Computed properties of HfNb2C (Cmmm)

This crystal was derived from HfTi2C (Cmmm) by replacing Ti by Nb.

How was it computed?
The geometry is from r2SCAN (our DFT code, 500 eV cutoff) under symmetry constraints. Values from PBEsol (our DFT code) follow a separate relaxation.

Computing times, on virtual CPUs of a shared AMD EPYC server
Method | k-points | One run
r2SCAN (our DFT code) | 9×9×12 | 42 s on 1 CPU
r2SCAN (VASP) | 9×9×12 | not given
PBEsol (our DFT code) | 9×9×12 | 36 s on 1 CPU
MVS (VASP) | 9×9×12 | not given
LAK (VASP) | 9×9×12 | not given
HSE06 (our DFT code) | 7×7×10 | 25 s on 4 CPUs
One run is the wall time to compute the 4-atom cell from scratch, at fixed geometry with those k-points, plus any analysis of its bands, orbitals and charges, which differs between methods.

The formation energy's elemental references include diamond-cubic C. The plasma energy is the unscreened one, from the bands' slopes on the Fermi surface, which was sampled on a fine grid of its own, and not on the k-mesh. It is not the plasmon's energy, which is shifted by transitions between bands. Among metals that have been measured, Drude fits to optical data mostly come within 10% of such values for simple and noble metals. They are up to about 40% lower for transition metals and their compounds, and lower still for strongly correlated ones. The mean over directions is a root mean square. Spin-orbit coupling can matter with Hf: in tests on metals with 5d elements, it lowered the plasma energy by 5% typically and 17% at most. The product ρλ of resistivity and mean free path follows from the Fermi surface alone, which was sampled on a fine grid of its own, and not on the k-mesh. It assumes one mean free path λ for all electrons, and gives neither ρ nor λ by itself. The smaller it is, the less resistivity a thin film's or wire's surfaces add. As a guide to real films it is rough: among metals that have been measured, fits to resistivity against thickness match it for some, and are larger for most, at times tenfold. The mean over directions is a harmonic one. Spin-orbit coupling can matter with Hf: in tests on W and Pt, it raised ρλ by 10 to 25%.

Where are the atoms?
The crystal is orthorhombic (Cmmm). Its primitive cell in JSON:
{"lattice_angstrom": [[2.3719, -4.3774, 0.0], [2.3719, 4.3774, 0.0], [0.0, 0.0, 3.0994]], "species": ["C", "Nb", "Nb", "Hf"], "fractional": [[0.5, 0.5, 0.0], [0.6711, 0.3289, 0.5], [0.3289, 0.6711, 0.5], [0.0, 0.0, 0.0]]}

What is known of its stability?
At 0 K, PBEsol finds it unstable against strain.

What does the calculation predict?
Property | r2SCAN | PBEsol
Formation energy (eV/atom) | −0.479 | −0.418
Volume per atom (Å³) | 16.09 | 15.69
Drude plasma energy (mean over directions), in eV | 4.10 | 3.98
Resistivity times mean free path, ρλ (mean over directions), in 10⁻¹⁶ Ω m² | 14.7 | 14.6

It has no band gap in r2SCAN, and the states at the Fermi level are mainly Nb d and Hf d. It has none in HSE06 either.